VMo5Al2 (P-4m2)

VMo5Al2 was modelled from WMo5Al2 (P-4m2) by replacing W by V.

Method
r2SCAN: meta-GGA DFT, gave the structure
PBEsol: plane-wave DFT, relaxed for itself
SevenNet-0: machine-learned potential, relaxed for itself

Computing times, on virtual CPUs of a shared AMD EPYC server
Method | k-points | One run
r2SCAN | 8×8×8 | 81 s on 1 CPU
PBEsol | 8×8×8 | 67 s on 1 CPU
SevenNet-0 | n/a | under 1 s on 1 CPU
One run is the wall time to compute the 8-atom cell from scratch, at fixed geometry with those k-points, plus any analysis of its bands, orbitals and charges, which differs between methods.

The resistivity is only the part that phonons cause in a perfect, ordered crystal, by the Boltzmann equation with harmonic phonons and no thermal expansion. In tests, half of 74 compounds measured 1.1 to 2 times r2SCAN's value, or 1.2 to 2.1 times PBEsol's, in part from their defects. A quarter measured more, carbides often several times as much, and a few about a third less than was computed. The mean over directions is the inverse of the mean conductivity, and is near a polycrystal's value. The density of states is a broadened average over interpolated bands, and can be 20% or more from the value at the Fermi level itself.

Structure
The crystal is tetragonal (P-4m2). Its primitive cell in POSCAR format:
VMo5Al2
1.0
4.939 0 0
0 4.939 0
0 0 4.8779
Al Mo V
2 5 1
Direct
0 0.5 0.7554
0.5 0 0.2446
0 0 0.5
0.2494 0.5 0.2518
0.5 0.7506 0.7482
0.7506 0.5 0.2518
0.5 0.2494 0.7482
0 0 0

Properties
Property | Method and value
Formation energy (eV/atom) | r2SCAN gives −0.277, PBEsol gives −0.255, SevenNet-0 gives −0.246
Volume per atom (Å³) | r2SCAN gives 14.87, PBEsol gives 14.64, SevenNet-0 gives 15.18
Resistivity from phonons at 300 K (mean over directions), in μΩ cm | r2SCAN gives 28.3, PBEsol gives 26.4
Bulk modulus (GPa) | PBEsol gives 231, SevenNet-0 gives 218
Density of states at E_F (states/eV per atom) | r2SCAN gives 0.32, PBEsol gives 0.34

It has no band gap in r2SCAN, and the states at the Fermi level are mainly Mo d and V d.

Stability
At 0 K, r2SCAN finds no imaginary vibration in a supercell of 144 atoms.